Relaxed structures: Cr2F5

In Cr2F5, every Cr atom was replaced by Mo or W. Each began in the structure of Cr2F5, and the atoms and the lattice relaxed within its symmetry.

Cr2F5 (C2/c), spin-polarized, relaxed in PBEsol (our DFT code):
{"group": "C2/c", "cell": {"a": 7.887, "b": 7.375, "c": 7.087, "beta": 121.05}, "sites": [["Cr", "4c", 0.25, 0.25, 0], ["Cr", "4d", 0.25, 0.25, 0.5], ["F", "4e", 0, 0.3199, 0.25], ["F", "8f", 0.1354, 0.2776, 0.6819], ["F", "8f", 0.1755, 0.002, 0.457]]}

Cr2F5 (C2/c), spin-polarized, relaxed in PBE (SIESTA):
{"group": "C2/c", "cell": {"a": 8.013, "b": 7.455, "c": 7.18, "beta": 121.17}, "sites": [["Cr", "4c", 0.25, 0.25, 0], ["Cr", "4d", 0.25, 0.25, 0.5], ["F", "4e", 0, 0.3211, 0.25], ["F", "8f", 0.1362, 0.2782, 0.6817], ["F", "8f", 0.1745, 0.0025, 0.4565]]}

Mo2F5 (C2/c), spin-polarized, not the ground state, relaxed in PBEsol (our DFT code):
{"group": "C2/c", "cell": {"a": 8.685, "b": 7.787, "c": 7.651, "beta": 122.61}, "sites": [["F", "4e", 0, 0.3276, 0.75], ["F", "8f", 0.1496, 0.285, 0.1866], ["F", "8f", 0.1629, 0.0019, 0.9545], ["Mo", "4c", 0.25, 0.25, 0], ["Mo", "4d", 0.25, 0.25, 0.5]]}

Mo2F5 (C2/c), spin-polarized, not the ground state, relaxed in PBE (SIESTA):
{"group": "C2/c", "cell": {"a": 8.817, "b": 7.899, "c": 7.761, "beta": 122.51}, "sites": [["F", "4e", 0, 0.3268, 0.75], ["F", "8f", 0.1492, 0.2847, 0.1861], ["F", "8f", 0.1633, 0.0025, 0.9546], ["Mo", "4c", 0.25, 0.25, 0], ["Mo", "4d", 0.25, 0.25, 0.5]]}

Mo2F5 (C2/c), held on the lattice of Cr2F5, spin-polarized, relaxed in PBEsol (our DFT code):
{"group": "C2/c", "cell": {"a": 7.886, "b": 7.374, "c": 7.088, "beta": 121.05}, "sites": [["F", "4e", 0, 0.3605, 0.25], ["F", "8f", 0.1284, 0.3293, 0.6774], ["F", "8f", 0.1294, 0.0022, 0.4483], ["Mo", "4c", 0.25, 0.25, 0], ["Mo", "4d", 0.25, 0.25, 0.5]]}
